Relaxed structures: MgPd3

Films of MgPd3 with (111) faces were cut to different thicknesses. Each has the bulk's composition, and bare surfaces. The in-plane lattice was held at the bulk's, and all atoms relaxed.

The (111) surface of MgPd3 (Pm-3m), 4.5 Å film, relaxed in PBEsol (GPAW):
8
Lattice="5.5273 0 0 -2.7637 4.7868 0 0 0 15.2572" pbc="T T F"
Pd 0 1.605 6.526
Mg 2.764 1.596 6.496
Pd -1.373 3.984 6.526
Pd 1.373 3.984 6.526
Pd 1.39 0.803 8.732
Pd 4.137 0.803 8.732
Pd 2.764 3.182 8.732
Mg 0 3.191 8.761

The (111) surface of MgPd3 (Pm-3m), 6.8 Å film, relaxed in PBEsol (GPAW):
12
Lattice="5.5273 0 0 -2.7637 4.7868 0 0 0 17.5144" pbc="T T F"
Pd 0 1.604 6.529
Mg 2.764 1.596 6.475
Pd -1.375 3.985 6.529
Pd 1.375 3.985 6.529
Pd 1.382 0.798 8.757
Pd 4.145 0.798 8.757
Mg 0 3.191 8.757
Pd 2.764 3.191 8.757
Mg 0 0 11.04
Pd -1.375 2.398 10.986
Pd 1.375 2.398 10.986
Pd 0 4.778 10.986

The (111) surface of MgPd3 (Pm-3m), 9.0 Å film, relaxed in PBEsol (GPAW):
16
Lattice="5.5273 0 0 -2.7637 4.7868 0 0 0 19.7716" pbc="T T F"
Pd 0 1.601 6.536
Mg 2.764 1.596 6.498
Pd -1.377 3.986 6.536
Pd 1.377 3.986 6.536
Pd 1.388 0.801 8.766
Pd 4.139 0.801 8.766
Mg 0 3.191 8.754
Pd 2.764 3.184 8.766
Mg 0 0 11.018
Pd 2.764 0.007 11.006
Pd 1.388 2.39 11.006
Pd 4.139 2.39 11.006
Pd 0 1.59 13.236
Pd -1.387 3.992 13.236
Pd 1.387 3.992 13.236
Mg 2.764 1.596 13.273
